Relaxed structures: In6GaP4As3

One point defect at a time was put into In6GaP4As3: As vacancy (next to 1 Ga and 3 In); As-on-In antisite (site 5 of 6). The perfect cell has 42 atoms. Its lattice was held, and the atoms relaxed.

A neutral As vacancy (next to 1 Ga and 3 In) in In6GaP4As3 (Cm), 42-atom cell, spin-polarized, relaxed in r2SCAN:
41
Lattice="6.2903 -3.6317 0.0003 6.2903 3.6318 0.0002 -2.0959 1.2101 23.9967" pbc="T T T"
Ga 8.384 0.002 0.248
As 4.21 -2.409 0.647
As 2.094 1.19 0.647
As 6.266 1.225 0.64
In 4.192 -2.42 3.331
In 2.095 1.211 3.33
In 6.287 1.213 3.326
P 6.289 -1.209 4.178
P 4.192 2.422 4.179
P 8.385 2.422 4.178
In 2.096 -1.209 6.755
In 6.289 -1.211 6.755
In 4.195 2.42 6.755
As 0 0 7.715
As 4.194 0 7.715
As 8.387 0 7.71
In 4.197 0.001 10.373
In 8.386 0.001 10.369
In 6.291 3.628 10.373
P 4.194 -2.422 11.211
P 2.097 1.21 11.211
P 6.292 1.21 11.227
In 4.196 -2.421 13.789
In 2.097 1.209 13.789
In 6.295 1.208 13.812
P 2.108 -1.207 14.646
P 6.292 -1.222 14.646
P 4.189 2.424 14.635
In 2.101 -1.211 17.228
In 6.293 -1.214 17.228
In 4.201 2.417 17.212
P 4.216 0.011 18.08
P 8.379 0.005 18.072
P 6.292 3.607 18.08
In 4.551 0.249 20.661
In 8.077 0.179 20.656
In 6.253 3.198 20.661
As 4.205 -2.388 21.378
As 2.074 1.184 21.378
Ga 4.193 -2.416 23.801
Ga 2.092 1.209 23.801

A neutral As vacancy (next to 1 Ga and 3 In) in In6GaP4As3 (Cm), 42-atom cell, spin-polarized, relaxed in PBEsol:
41
Lattice="6.266 -3.6177 0.0005 6.2658 3.6174 0.0003 -2.0871 1.205 23.8872" pbc="T T T"
Ga 8.351 0.002 0.162
As 4.195 -2.398 0.628
As 2.086 1.183 0.627
As 6.242 1.22 0.627
In 2.087 1.213 3.301
In 6.27 1.204 3.301
In 10.436 1.203 3.302
P 2.087 -1.201 4.15
P 6.261 -1.207 4.151
P 4.179 2.411 4.151
In 2.089 -1.203 6.715
In 6.264 -1.208 6.716
In 4.18 2.41 6.715
As 4.178 0 7.682
As 8.355 0 7.675
As 6.266 3.616 7.682
In 4.181 0.001 10.331
In 8.352 0.001 10.326
In 6.267 3.613 10.331
P 2.089 1.206 11.167
P 6.267 1.205 11.187
P 10.443 1.205 11.167
In 4.179 -2.413 13.734
In 2.091 1.205 13.733
In 6.269 1.204 13.762
P 2.101 -1.201 14.589
P 6.268 -1.219 14.589
P 4.171 2.415 14.586
In 2.091 -1.208 17.159
In 6.269 -1.207 17.159
In 4.183 2.408 17.155
P 4.199 0.009 18.015
P 8.341 0.008 18.011
P 6.269 3.594 18.015
In 4.55 0.223 20.586
In 7.998 0.206 20.583
In 6.259 3.183 20.586
As 4.182 -2.405 21.264
As 2.085 1.198 21.264
Ga 4.177 -2.411 23.688
Ga 2.087 1.206 23.688

A neutral As-on-In antisite (site 5 of 6) in In6GaP4As3 (Cm), 42-atom cell, spin-polarized, relaxed in r2SCAN:
42
Lattice="6.2903 -3.6317 0.0003 6.2903 3.6318 0.0002 -2.0959 1.2101 23.9967" pbc="T T T"
As 4.194 -2.413 0.696
As 2.089 1.206 0.695
As 6.298 1.206 0.695
In 2.1 1.212 3.341
In 6.288 1.212 3.341
In 10.484 1.207 3.341
P 4.194 2.421 4.141
P 2.097 -1.211 4.206
P 6.291 -1.211 4.207
In 2.097 -1.211 6.758
In 6.291 -1.211 6.758
As 4.193 2.421 6.764
As 4.194 0.047 7.756
As 8.428 -0.024 7.757
As 6.25 3.608 7.756
In 4.193 0.006 10.399
In 8.392 -0.003 10.4
In 6.285 3.629 10.399
P 4.193 -2.418 11.228
P 2.094 1.209 11.228
P 6.292 1.209 11.228
In 2.099 1.211 13.788
In 6.29 1.211 13.788
In 10.484 1.209 13.788
P 2.098 -1.21 14.62
P 6.291 -1.211 14.62
P 4.195 2.42 14.624
In 2.097 -1.209 17.176
In 6.289 -1.211 17.177
In 4.194 2.421 17.18
P 0 0 18.014
P 4.193 -0.001 18.014
P 8.386 0.001 18.007
In 0.002 -0.001 20.566
In 4.195 -0.001 20.566
In 8.388 -0.001 20.556
As 2.098 1.213 21.503
As 6.295 1.208 21.503
As 10.483 1.208 21.503
Ga 2.098 1.213 23.951
Ga 6.295 1.208 23.95
Ga 10.482 1.208 23.951

A neutral As-on-In antisite (site 5 of 6) in In6GaP4As3 (Cm), 42-atom cell, spin-polarized, relaxed in PBEsol:
42
Lattice="6.266 -3.6177 0.0005 6.2658 3.6174 0.0003 -2.0871 1.205 23.8872" pbc="T T T"
As 4.177 -2.409 0.701
As 2.086 1.205 0.7
As 6.268 1.204 0.701
In 2.093 1.207 3.333
In 6.263 1.207 3.334
In 10.444 1.202 3.334
P 2.089 -1.206 4.184
P 6.267 -1.206 4.184
P 4.178 2.411 4.174
In 2.09 -1.207 6.718
In 6.268 -1.207 6.719
As 4.177 2.412 6.727
As 4.179 0.044 7.707
As 8.394 -0.023 7.709
As 6.228 3.594 7.707
In 4.177 0.01 10.346
In 8.363 -0.005 10.348
In 6.258 3.613 10.346
P 4.178 -2.406 11.169
P 2.084 1.203 11.169
P 6.27 1.203 11.169
In 2.091 1.206 13.721
In 6.267 1.205 13.721
In 10.444 1.204 13.721
P 2.09 -1.207 14.548
P 6.267 -1.207 14.548
P 4.18 2.41 14.551
In 2.089 -1.205 17.095
In 6.265 -1.206 17.096
In 4.177 2.412 17.098
P 0.001 0 17.926
P 4.177 -0.001 17.926
P 8.353 0.001 17.924
In 0.002 -0.001 20.468
In 4.179 -0.001 20.468
In 8.356 -0.001 20.464
As 2.091 1.205 21.411
As 6.269 1.204 21.412
As 10.444 1.204 21.412
Ga 2.09 1.207 23.858
Ga 6.268 1.204 23.858
Ga 10.443 1.204 23.859
